Relaxed structures: MgSiN2

A uniaxial stress strained MgSiN2 along [110]. Positive strain is tensile. Indices refer to the conventional cell of the ordered crystal (I-42d). The atoms and the rest of the lattice relaxed, so that the only stress is the imposed one.

MgSiN2 (I-42d), -0.75% uniaxial strain along [110], relaxed in PBE (VASP):
{"group": "Fdd2", "cell": {"a": 6.489, "b": 6.531, "c": 8.13}, "sites": [["Mg", "8a", 0, 0, 0.0006], ["N", "16b", 0.0309, 0.2187, 0.6247], ["Si", "8a", 0, 0, 0.5]]}

MgSiN2 (I-42d), -1.5% uniaxial strain along [110], relaxed in PBE (VASP):
{"group": "Fdd2", "cell": {"a": 6.44, "b": 6.524, "c": 8.18}, "sites": [["Mg", "8a", 0, 0, 0.0013], ["N", "16b", 0.0305, 0.2186, 0.6243], ["Si", "8a", 0, 0, 0.5001]]}

MgSiN2 (I-42d), -2.25% uniaxial strain along [110], relaxed in PBE (VASP):
{"group": "Fdd2", "cell": {"a": 6.391, "b": 6.518, "c": 8.229}, "sites": [["Mg", "8a", 0, 0, 0.0019], ["N", "16b", 0.0301, 0.2185, 0.624], ["Si", "8a", 0, 0, 0.5001]]}

MgSiN2 (I-42d), -2.25% uniaxial strain along [110], other dimensions held, relaxed in PBE (VASP):
{"group": "Fdd2", "cell": {"a": 6.391, "b": 6.538, "c": 8.078}, "sites": [["Mg", "8a", 0, 0, 0.0025], ["N", "16b", 0.0297, 0.2188, 0.6237], ["Si", "8a", 0, 0, 0.5001]]}
